Relaxed structures: Cd4HgZn3Se8

One point defect at a time was put into Cd4HgZn3Se8: Hg-on-Zn antisite (site 2 of 3); Zn-on-Cd antisite (site 1 of 4); Cd vacancy (site 4 of 4). The perfect cell has 48 atoms. Its lattice was held, and the atoms relaxed.

Cd4HgZn3Se8 (P3m1), relaxed in r2SCAN+D4:
{"group": "P3m1", "cell": {"a": 4.182, "c": 27.753}, "sites": [["Cd", "1b", "1/3", "2/3", 0.7404], ["Cd", "1c", "2/3", "1/3", 0.1352], ["Cd", "1c", "2/3", "1/3", 0.3805], ["Cd", "1c", "2/3", "1/3", 0.8713], ["Hg", "1b", "1/3", "2/3", 0.0042], ["Se", "1b", "1/3", "2/3", 0.0991], ["Se", "1b", "1/3", "2/3", 0.3444], ["Se", "1b", "1/3", "2/3", 0.5903], ["Se", "1b", "1/3", "2/3", 0.8351], ["Se", "1c", "2/3", "1/3", 0.2304], ["Se", "1c", "2/3", "1/3", 0.4756], ["Se", "1c", "2/3", "1/3", 0.7044], ["Se", "1c", "2/3", "1/3", 0.9661], ["Zn", "1b", "1/3", "2/3", 0.2564], ["Zn", "1b", "1/3", "2/3", 0.502], ["Zn", "1c", "2/3", "1/3", 0.6163]]}

A neutral Hg-on-Zn antisite (site 2 of 3) in Cd4HgZn3Se8 (P3m1), 48-atom cell, relaxed in r2SCAN:
{"group": "P31m", "cell": {"a": 7.276, "c": 27.838}, "sites": [["Cd", "1a", 0, 0, 0.7403], ["Cd", "2b", "1/3", "2/3", 0.7423], ["Cd", "3c", 0, 0.3319, 0.8718], ["Cd", "3c", 0, 0.3326, 0.1343], ["Cd", "3c", 0, 0.3368, 0.3785], ["Hg", "1a", 0, 0, 0.0038], ["Hg", "1a", 0, 0, 0.5004], ["Hg", "2b", "1/3", "2/3", 0.0041], ["Se", "1a", 0, 0, 0.0986], ["Se", "1a", 0, 0, 0.3447], ["Se", "1a", 0, 0, 0.596], ["Se", "1a", 0, 0, 0.8353], ["Se", "2b", "1/3", "2/3", 0.099], ["Se", "2b", "1/3", "2/3", 0.3422], ["Se", "2b", "1/3", "2/3", 0.5911], ["Se", "2b", "1/3", "2/3", 0.8367], ["Se", "3c", 0, 0.3322, 0.2294], ["Se", "3c", 0, 0.3335, 0.9665], ["Se", "3c", 0, 0.3356, 0.7062], ["Se", "3c", 0, 0.3564, 0.4732], ["Zn", "1a", 0, 0, 0.2563], ["Zn", "2b", "1/3", "2/3", 0.2545], ["Zn", "2b", "1/3", "2/3", 0.5027], ["Zn", "3c", 0, 0.3361, 0.6182]]}

A neutral Hg-on-Zn antisite (site 2 of 3) in Cd4HgZn3Se8 (P3m1), 48-atom cell, relaxed in PBEsol:
{"group": "P31m", "cell": {"a": 7.224, "c": 27.612}, "sites": [["Cd", "1a", 0, 0, 0.2595], ["Cd", "2b", "1/3", "2/3", 0.2575], ["Cd", "3c", 0, 0.6632, 0.6216], ["Cd", "3c", 0, 0.6673, 0.8658], ["Cd", "3c", 0, 0.6682, 0.1281], ["Hg", "1a", 0, 0, 0.4995], ["Hg", "1a", 0, 0, 0.9963], ["Hg", "2b", "1/3", "2/3", 0.996], ["Se", "1a", 0, 0, 0.1645], ["Se", "1a", 0, 0, 0.4038], ["Se", "1a", 0, 0, 0.6553], ["Se", "1a", 0, 0, 0.9015], ["Se", "2b", "1/3", "2/3", 0.1631], ["Se", "2b", "1/3", "2/3", 0.4088], ["Se", "2b", "1/3", "2/3", 0.6578], ["Se", "2b", "1/3", "2/3", 0.9012], ["Se", "3c", 0, 0.6448, 0.5268], ["Se", "3c", 0, 0.6644, 0.2935], ["Se", "3c", 0, 0.6665, 0.0334], ["Se", "3c", 0, 0.6678, 0.7707], ["Zn", "1a", 0, 0, 0.744], ["Zn", "2b", "1/3", "2/3", 0.4975], ["Zn", "2b", "1/3", "2/3", 0.7459], ["Zn", "3c", 0, 0.6638, 0.3818]]}

A neutral Hg-on-Zn antisite (site 2 of 3) in Cd4HgZn3Se8 (P3m1), 48-atom cell, relaxed in r2SCAN+D4:
{"group": "P31m", "cell": {"a": 7.244, "c": 27.753}, "sites": [["Cd", "1a", 0, 0, 0.7402], ["Cd", "2b", "1/3", "2/3", 0.7423], ["Cd", "3c", 0, 0.3318, 0.8719], ["Cd", "3c", 0, 0.3325, 0.1345], ["Cd", "3c", 0, 0.3369, 0.3786], ["Hg", "1a", 0, 0, 0.0039], ["Hg", "1a", 0, 0, 0.5003], ["Hg", "2b", "1/3", "2/3", 0.0043], ["Se", "1a", 0, 0, 0.0986], ["Se", "1a", 0, 0, 0.3447], ["Se", "1a", 0, 0, 0.5959], ["Se", "1a", 0, 0, 0.8351], ["Se", "2b", "1/3", "2/3", 0.099], ["Se", "2b", "1/3", "2/3", 0.3421], ["Se", "2b", "1/3", "2/3", 0.5911], ["Se", "2b", "1/3", "2/3", 0.8366], ["Se", "3c", 0, 0.3322, 0.2295], ["Se", "3c", 0, 0.3336, 0.9664], ["Se", "3c", 0, 0.3356, 0.706], ["Se", "3c", 0, 0.3566, 0.4733], ["Zn", "1a", 0, 0, 0.2564], ["Zn", "2b", "1/3", "2/3", 0.2544], ["Zn", "2b", "1/3", "2/3", 0.5028], ["Zn", "3c", 0, 0.3361, 0.6181]]}

A neutral Zn-on-Cd antisite (site 1 of 4) in Cd4HgZn3Se8 (P3m1), 48-atom cell, relaxed in r2SCAN:
{"group": "P31m", "cell": {"a": 7.276, "c": 27.838}, "sites": [["Cd", "1a", 0, 0, 0.3798], ["Cd", "1a", 0, 0, 0.8705], ["Cd", "2b", "1/3", "2/3", 0.1339], ["Cd", "2b", "1/3", "2/3", 0.3784], ["Cd", "2b", "1/3", "2/3", 0.874], ["Cd", "3c", 0, 0.6659, 0.7412], ["Hg", "3c", 0, 0.6719, 0.0067], ["Se", "1a", 0, 0, 0.2242], ["Se", "1a", 0, 0, 0.475], ["Se", "1a", 0, 0, 0.7052], ["Se", "1a", 0, 0, 0.9658], ["Se", "2b", "1/3", "2/3", 0.2293], ["Se", "2b", "1/3", "2/3", 0.4741], ["Se", "2b", "1/3", "2/3", 0.7048], ["Se", "2b", "1/3", "2/3", 0.9693], ["Se", "3c", 0, 0.6639, 0.8364], ["Se", "3c", 0, 0.6666, 0.59], ["Se", "3c", 0, 0.6686, 0.3425], ["Se", "3c", 0, 0.6857, 0.1021], ["Zn", "1a", 0, 0, 0.1346], ["Zn", "1a", 0, 0, 0.6167], ["Zn", "2b", "1/3", "2/3", 0.6164], ["Zn", "3c", 0, 0.666, 0.5013], ["Zn", "3c", 0, 0.6693, 0.2541]]}

A neutral Zn-on-Cd antisite (site 1 of 4) in Cd4HgZn3Se8 (P3m1), 48-atom cell, relaxed in PBEsol:
{"group": "P31m", "cell": {"a": 7.224, "c": 27.612}, "sites": [["Cd", "1a", 0, 0, 0.1294], ["Cd", "1a", 0, 0, 0.6202], ["Cd", "2b", "1/3", "2/3", 0.1259], ["Cd", "2b", "1/3", "2/3", 0.6216], ["Cd", "2b", "1/3", "2/3", 0.8662], ["Cd", "3c", 0, 0.3341, 0.2586], ["Hg", "3c", 0, 0.3284, 0.9936], ["Se", "1a", 0, 0, 0.0341], ["Se", "1a", 0, 0, 0.2945], ["Se", "1a", 0, 0, 0.525], ["Se", "1a", 0, 0, 0.7758], ["Se", "2b", "1/3", "2/3", 0.0306], ["Se", "2b", "1/3", "2/3", 0.2949], ["Se", "2b", "1/3", "2/3", 0.5259], ["Se", "2b", "1/3", "2/3", 0.7708], ["Se", "3c", 0, 0.3149, 0.8981], ["Se", "3c", 0, 0.3315, 0.6574], ["Se", "3c", 0, 0.3334, 0.4099], ["Se", "3c", 0, 0.3361, 0.1634], ["Zn", "1a", 0, 0, 0.3833], ["Zn", "1a", 0, 0, 0.8656], ["Zn", "2b", "1/3", "2/3", 0.3835], ["Zn", "3c", 0, 0.3305, 0.7462], ["Zn", "3c", 0, 0.334, 0.4989]]}

A neutral Zn-on-Cd antisite (site 1 of 4) in Cd4HgZn3Se8 (P3m1), 48-atom cell, relaxed in r2SCAN+D4:
{"group": "P31m", "cell": {"a": 7.244, "c": 27.753}, "sites": [["Cd", "1a", 0, 0, 0.38], ["Cd", "1a", 0, 0, 0.8704], ["Cd", "2b", "1/3", "2/3", 0.134], ["Cd", "2b", "1/3", "2/3", 0.3785], ["Cd", "2b", "1/3", "2/3", 0.8742], ["Cd", "3c", 0, 0.6659, 0.7412], ["Hg", "3c", 0, 0.6722, 0.0069], ["Se", "1a", 0, 0, 0.2243], ["Se", "1a", 0, 0, 0.4751], ["Se", "1a", 0, 0, 0.705], ["Se", "1a", 0, 0, 0.9656], ["Se", "2b", "1/3", "2/3", 0.2293], ["Se", "2b", "1/3", "2/3", 0.4742], ["Se", "2b", "1/3", "2/3", 0.7046], ["Se", "2b", "1/3", "2/3", 0.9694], ["Se", "3c", 0, 0.6636, 0.8363], ["Se", "3c", 0, 0.6666, 0.5899], ["Se", "3c", 0, 0.6687, 0.3424], ["Se", "3c", 0, 0.6858, 0.1022], ["Zn", "1a", 0, 0, 0.1348], ["Zn", "1a", 0, 0, 0.6166], ["Zn", "2b", "1/3", "2/3", 0.6163], ["Zn", "3c", 0, 0.666, 0.5013], ["Zn", "3c", 0, 0.6694, 0.254]]}

A neutral Cd vacancy (site 4 of 4) in Cd4HgZn3Se8 (P3m1), 48-atom cell, spin-polarized, relaxed in r2SCAN:
{"group": "P31m", "cell": {"a": 7.276, "c": 27.838}, "sites": [["Cd", "1a", 0, 0, 0.1336], ["Cd", "1a", 0, 0, 0.3808], ["Cd", "2b", "1/3", "2/3", 0.1326], ["Cd", "2b", "1/3", "2/3", 0.3807], ["Cd", "2b", "1/3", "2/3", 0.866], ["Cd", "3c", 0, 0.6694, 0.7462], ["Hg", "3c", 0, 0.6853, 0.9998], ["Se", "1a", 0, 0, 0.2291], ["Se", "1a", 0, 0, 0.4765], ["Se", "1a", 0, 0, 0.7061], ["Se", "1a", 0, 0, 0.9551], ["Se", "2b", "1/3", "2/3", 0.2285], ["Se", "2b", "1/3", "2/3", 0.4762], ["Se", "2b", "1/3", "2/3", 0.7082], ["Se", "2b", "1/3", "2/3", 0.9646], ["Se", "3c", 0, 0.6658, 0.5922], ["Se", "3c", 0, 0.6667, 0.344], ["Se", "3c", 0, 0.6676, 0.0959], ["Se", "3c", 0, 0.6983, 0.8397], ["Zn", "1a", 0, 0, 0.6184], ["Zn", "2b", "1/3", "2/3", 0.6197], ["Zn", "3c", 0, 0.6661, 0.5036], ["Zn", "3c", 0, 0.6663, 0.2556]]}

A neutral Cd vacancy (site 4 of 4) in Cd4HgZn3Se8 (P3m1), 48-atom cell, spin-polarized, relaxed in PBEsol:
{"group": "P31m", "cell": {"a": 7.224, "c": 27.612}, "sites": [["Cd", "1a", 0, 0, 0.6192], ["Cd", "1a", 0, 0, 0.8668], ["Cd", "2b", "1/3", "2/3", 0.1346], ["Cd", "2b", "1/3", "2/3", 0.6193], ["Cd", "2b", "1/3", "2/3", 0.8681], ["Cd", "3c", 0, 0.3299, 0.2526], ["Hg", "3c", 0, 0.3143, 0.0011], ["Se", "1a", 0, 0, 0.0466], ["Se", "1a", 0, 0, 0.2932], ["Se", "1a", 0, 0, 0.5234], ["Se", "1a", 0, 0, 0.7713], ["Se", "2b", "1/3", "2/3", 0.0359], ["Se", "2b", "1/3", "2/3", 0.2906], ["Se", "2b", "1/3", "2/3", 0.5237], ["Se", "2b", "1/3", "2/3", 0.7721], ["Se", "3c", 0, 0.2963, 0.1591], ["Se", "3c", 0, 0.3319, 0.9048], ["Se", "3c", 0, 0.3333, 0.6561], ["Se", "3c", 0, 0.3344, 0.4072], ["Zn", "1a", 0, 0, 0.3813], ["Zn", "2b", "1/3", "2/3", 0.3796], ["Zn", "3c", 0, 0.3339, 0.7449], ["Zn", "3c", 0, 0.334, 0.4963]]}

A neutral Cd vacancy (site 4 of 4) in Cd4HgZn3Se8 (P3m1), 48-atom cell, spin-polarized, relaxed in r2SCAN+D4:
{"group": "P31m", "cell": {"a": 7.244, "c": 27.753}, "sites": [["Cd", "1a", 0, 0, 0.1337], ["Cd", "1a", 0, 0, 0.381], ["Cd", "2b", "1/3", "2/3", 0.1324], ["Cd", "2b", "1/3", "2/3", 0.3809], ["Cd", "2b", "1/3", "2/3", 0.8659], ["Cd", "3c", 0, 0.6699, 0.7467], ["Hg", "3c", 0, 0.6867, 0.9995], ["Se", "1a", 0, 0, 0.229], ["Se", "1a", 0, 0, 0.4766], ["Se", "1a", 0, 0, 0.7061], ["Se", "1a", 0, 0, 0.9538], ["Se", "2b", "1/3", "2/3", 0.2282], ["Se", "2b", "1/3", "2/3", 0.4763], ["Se", "2b", "1/3", "2/3", 0.7085], ["Se", "2b", "1/3", "2/3", 0.9644], ["Se", "3c", 0, 0.6657, 0.5924], ["Se", "3c", 0, 0.6667, 0.3438], ["Se", "3c", 0, 0.668, 0.0956], ["Se", "3c", 0, 0.7012, 0.8402], ["Zn", "1a", 0, 0, 0.6183], ["Zn", "2b", "1/3", "2/3", 0.62], ["Zn", "3c", 0, 0.6661, 0.5037], ["Zn", "3c", 0, 0.6661, 0.2554]]}
